Computed properties of HfTi4CN4 (Imm2)

This crystal was built from HfZr4CN4 (Imm2; itself made from ZrN by substitution) by replacing Zr by Ti.

PBEsol: plane-wave DFT (VASP), gave the structure
PET-MAD-S 1.6: machine-learned potential, relaxed for itself

Computing times, on virtual CPUs of a shared Intel Xeon server
Method | k-points | One run
PBEsol (VASP) | 10×10×10 | 2.3 min on 6 CPUs
SCAN (VASP) | 10×10×10 | 4.5 min on 8 CPUs
PET-MAD-S 1.6 | n/a | under 1 s on 1 CPU
One run is the wall time to compute the 10-atom cell from scratch, at fixed geometry with those k-points, plus any analysis of its bands, orbitals and charges, which differs between methods.

The formation energy's elemental references include diamond-cubic C. The density of states is a broadened average over interpolated bands, and can be 20% or more from the value at the Fermi level itself.

data_HfTi4CN4
_symmetry_space_group_name_H-M 'Imm2'
_symmetry_Int_Tables_number 44
_cell_length_a 3.04
_cell_length_b 4.295
_cell_length_c 15.154
_cell_angle_alpha 90
_cell_angle_beta 90
_cell_angle_gamma 90
loop_
_atom_site_label
_atom_site_fract_x
_atom_site_fract_y
_atom_site_fract_z
C1 0 0 0.6001
N1 0 0 0.0034
N2 0 0 0.2001
N3 0 0 0.7974
N4 0 0 0.3984
Ti1 0 0.5 0.0048
Ti2 0.5 0 0.1029
Ti3 0 0.5 0.1976
Ti4 0.5 0 0.295
Hf1 0 0.5 0.4003

Formation energy (eV/atom): PBEsol gives −1.762, PET-MAD-S 1.6 gives −1.813
Volume per atom (Å³): PBEsol gives 9.89, PET-MAD-S 1.6 gives 10.17
Bulk modulus (GPa): PET-MAD-S 1.6 gives 246
Density of states at E_F (states/eV per atom): PBEsol gives 0.36

It has no band gap in PBEsol, and the states at the Fermi level are mainly Ti d.

At 0 K, PET-MAD-S 1.6 finds no imaginary vibration in a supercell of 80 atoms.